Crystal record: Mg2HfPO6 (R3)

This crystal was derived from Mg2HfBiO6 (R3) by replacing Bi by P.

Structure relaxed by r2SCAN in the program VASP. Relaxed separately: PBEsol (VASP) and the machine-learned potential SevenNet-0.

Computing times, on virtual CPUs of a shared Intel Xeon server
Method | k-points | One run
r2SCAN (VASP) | 7×7×7 | not given
r2SCAN (GPAW) | 7×7×7 | 5.3 min on 8 CPUs
PBEsol (VASP) | 7×7×7 | not given
r2SCAN+rVV10 (VASP) | 7×7×7 | not given
SevenNet-0 | n/a | under 1 s on 1 CPU
One run is the wall time to compute the 10-atom cell from scratch, at fixed geometry with those k-points, plus any analysis of its bands, orbitals and charges, which differs between methods.

A machine-learned potential finds that this structure, once disturbed, distorts and gains at least 50 meV per atom. The formation energy's elemental references include orthorhombic P. The density of states is a broadened average over interpolated bands, and can be 20% or more from the value at the Fermi level itself. A review of the runs doubts the density of states, as the average over energy may be far from the value at the Fermi level itself, and can even change the other way.

Property | r2SCAN | PBEsol | SevenNet-0
Formation energy (eV/atom) | −2.732 | −2.578 | −2.541
Volume per atom (Å³) | 11.40 | 11.00 | 11.81
Density of states at E_F (states/eV per atom) | 0.49 | 0.46 | n/a

It has no band gap in r2SCAN, and the states at the Fermi level are mainly O p and P p. rMS-RPBEl in the program VASP has no result, as it relaxes the crystal to another structure. The hybrid HSE06 in the program VASP has no result, as it failed a test of convergence.

At 0 K, SevenNet-0 finds almost no stiffness against one strain.

{"space_group": "R3 (No. 146, hexagonal axes)", "abc_angstrom": [5.159, 5.159, 14.839], "angles": [90, 90, 120], "sites": [["O", "9b", 0.3221, 0.3251, 0.1179], ["O", "9b", 0.3954, 0.0241, 0.2779], ["Mg", "3a", 0, 0, 0.1897], ["Mg", "3a", 0, 0, 0.7253], ["Hf", "3a", 0, 0, 0.5073], ["P", "3a", 0, 0, 0.9807]]}